Relaxed structures: SnGeSi14

One point defect at a time was put into SnGeSi14: Si vacancy (next to 1 Ge and 3 Si); Si vacancy (next to 4 Si). The perfect cell has 32 atoms. Its lattice was held, and the atoms relaxed.

SnGeSi14 (I-4m2), relaxed in PBEsol (our DFT code):
{"group": "I-4m2", "cell": {"a": 7.799, "c": 11.029}, "sites": [["Ge", "2a", 0, 0, 0], ["Si", "4f", 0, 0.5, 0.0001], ["Si", "8h", 0.25, 0.25, 0.25], ["Si", "8i", 0, 0.2523, 0.8739], ["Si", "8i", 0, 0.2624, 0.3687], ["Sn", "2b", 0, 0, 0.5]]}

SnGeSi14 (I-4m2), relaxed in SG4 (VASP):
{"group": "I-4m2", "cell": {"a": 7.773, "c": 10.993}, "sites": [["Ge", "2a", 0, 0, 0], ["Si", "4f", 0, 0.5, 0], ["Si", "8h", 0.2499, 0.2501, 0.75], ["Si", "8i", 0, 0.2524, 0.8739], ["Si", "8i", 0, 0.2628, 0.3685], ["Sn", "2b", 0, 0, 0.5]]}

SnGeSi14 (started in I-4m2), relaxed in r2SCAN (our DFT code):
{"group": "F-43m", "cell": {"a": 11.053}, "sites": [["Ge", "4a", 0, 0, 0], ["Si", "16e", 0.126, 0.126, 0.126], ["Si", "16e", 0.1311, 0.1311, 0.6311], ["Si", "24g", 0.0003, 0.25, 0.75], ["Sn", "4b", 0, 0, 0.5]]}

A neutral Si vacancy (next to 1 Ge and 3 Si) in SnGeSi14 (I-4m2), 32-atom cell, relaxed in PBEsol (our DFT code):
31
Lattice="0 -5.5147 -5.5147 0 -5.5147 5.5147 -11.0295 0 0" pbc="T T T"
Sn -5.477 -5.514 -5.514
Ge -0.248 -5.375 -5.375
Si -9.707 -6.841 -4.161
Si -4.025 -6.967 -4.051
Si -6.961 -4.074 -4.074
Si -5.518 -8.266 -2.751
Si -8.293 -5.509 -2.769
Si -2.664 -5.536 -2.784
Si -5.487 -2.776 -2.776
Si -0.063 -2.753 -2.753
Si -4.025 -9.566 -1.452
Si -1.386 -6.978 -1.463
Si -9.597 -4.028 -1.472
Si -6.936 -1.455 -1.455
Si -6.926 -6.908 -1.393
Si -4.08 -4.162 -1.432
Si -1.409 -1.379 -1.379
Si -9.707 -9.676 -1.326
Si -8.293 -8.283 0.006
Si -2.664 -8.299 -0.022
Sn -10.986 -5.515 0
Ge -5.511 -5.529 -0.015
Si -2.76 -2.778 -0.015
Si -8.284 -2.718 0
Si -4.08 -6.946 1.353
Si -6.921 -4.119 1.396
Si -1.44 -4.075 1.439
Si -9.597 -6.987 1.487
Si -2.76 -5.53 2.736
Si -10.99 -2.777 2.738
Si -8.284 -5.514 2.796

A neutral Si vacancy (next to 1 Ge and 3 Si) in SnGeSi14 (I-4m2), 32-atom cell, relaxed in SG4 (VASP):
31
Lattice="0 -5.4965 -5.4965 0 -5.4965 5.4965 -10.993 0 0" pbc="T T T"
Ge -0.313 -5.277 -5.277
Si -9.694 -6.795 -4.148
Si -6.936 -4.061 -4.061
Si -3.996 -6.945 -4.033
Si -8.264 -5.492 -2.755
Si -2.612 -5.484 -2.822
Si -5.462 -2.768 -2.768
Si -0.124 -2.812 -2.812
Si -5.496 -8.24 -2.744
Si -1.41 -6.962 -1.465
Si -9.575 -3.999 -1.489
Si -6.918 -1.455 -1.455
Si -3.996 -9.529 -1.449
Si -6.897 -6.882 -1.386
Si -4.05 -4.153 -1.439
Si -1.356 -1.366 -1.366
Si -9.694 -9.645 -1.298
Si -8.264 -8.252 0.004
Si -2.612 -8.318 0.013
Sn -10.94 -5.505 -0.008
Ge -5.48 -5.507 -0.01
Si -2.738 -2.761 -0.029
Si -8.277 -2.701 0.001
Sn -5.454 -0.005 -0.005
Si -4.05 -6.936 1.343
Si -6.919 -4.104 1.393
Si -1.44 -4.061 1.436
Si -9.575 -6.986 1.498
Si -2.738 -5.526 2.736
Si -10.945 -2.764 2.733
Si -8.277 -5.495 2.796

A neutral Si vacancy (next to 1 Ge and 3 Si) in SnGeSi14 (I-4m2), 32-atom cell, relaxed in r2SCAN (our DFT code):
31
Lattice="0 -5.5265 -5.5265 0 -5.5265 5.5265 -11.053 0 0" pbc="T T T"
Sn -5.481 -5.515 -5.515
Ge -0.107 -5.496 -5.496
Si -6.971 -4.083 -4.083
Si -8.306 -5.518 -2.778
Si -5.499 -2.783 -2.783
Si -2.795 -5.676 -2.654
Si -11.008 -2.656 -2.656
Si -1.316 -6.989 -1.462
Si -6.928 -1.451 -1.451
Si -6.947 -6.92 -1.394
Si -4.124 -4.174 -1.396
Si -9.59 -4.048 -1.447
Si -1.465 -1.383 -1.383
Si -2.795 -8.181 -0.15
Si -8.306 -8.305 0.008
Sn -11.005 -5.508 0.019
Ge -5.562 -5.524 0.003
Si -2.78 -2.793 0.005
Si -8.268 -2.739 -0.002
Si -4.124 -6.923 1.353
Si -6.952 -4.133 1.393
Si -1.441 -4.083 1.444
Si -9.683 -1.366 1.352
Si -9.59 -6.974 1.479
Si -4.078 -1.489 1.473
Si -2.78 -5.521 2.734
Si -10.999 -2.796 2.73
Si -8.268 -5.528 2.788
Si -5.576 -2.775 2.751
Si -4.078 -4.053 4.037
Si -9.683 -4.175 4.16

A neutral Si vacancy (next to 4 Si) in SnGeSi14 (I-4m2), 32-atom cell, relaxed in PBEsol (our DFT code):
{"group": "Pmm2", "cell": {"a": 7.799, "b": 7.799, "c": 11.029}, "sites": [["Ge", "1a", 0, 0, 0.9954], ["Ge", "1d", 0.5, 0.5, 0.5002], ["Si", "1b", 0, 0.5, 0.5111], ["Si", "1b", 0, 0.5, 0.998], ["Si", "1c", 0.5, 0, 0.4984], ["Si", "2e", 0.2475, 0, 0.1249], ["Si", "2e", 0.2607, 0, 0.6284], ["Si", "2f", 0.2422, 0.5, 0.125], ["Si", "2f", 0.2553, 0.5, 0.6338], ["Si", "2g", 0, 0.2523, 0.8706], ["Si", "2g", 0, 0.2703, 0.3691], ["Si", "2h", 0.5, 0.181, 0.8825], ["Si", "2h", 0.5, 0.2483, 0.3722], ["Si", "4i", 0.2503, 0.2515, 0.2469], ["Si", "4i", 0.2583, 0.2437, 0.7547], ["Sn", "1a", 0, 0, 0.4936], ["Sn", "1d", 0.5, 0.5, 0.984]]}

A neutral Si vacancy (next to 4 Si) in SnGeSi14 (I-4m2), 32-atom cell, relaxed in SG4 (VASP):
{"group": "Pmm2", "cell": {"a": 7.773, "b": 7.773, "c": 10.993}, "sites": [["Ge", "1a", 0, 0, 0.9992], ["Ge", "1d", 0.5, 0.5, 0.4998], ["Si", "1b", 0, 0.5, 0.5054], ["Si", "1b", 0, 0.5, 0.9974], ["Si", "1c", 0.5, 0, 0.4987], ["Si", "2e", 0.2642, 0, 0.6327], ["Si", "2e", 0.2695, 0, 0.1116], ["Si", "2f", 0.2426, 0.5, 0.1264], ["Si", "2f", 0.2544, 0.5, 0.6335], ["Si", "2g", 0, 0.2506, 0.8713], ["Si", "2g", 0, 0.2656, 0.3651], ["Si", "2h", 0.5, 0.1714, 0.8954], ["Si", "2h", 0.5, 0.2482, 0.3719], ["Si", "4i", 0.2532, 0.2458, 0.2433], ["Si", "4i", 0.2622, 0.2459, 0.7583], ["Sn", "1a", 0, 0, 0.4983], ["Sn", "1d", 0.5, 0.5, 0.9789]]}
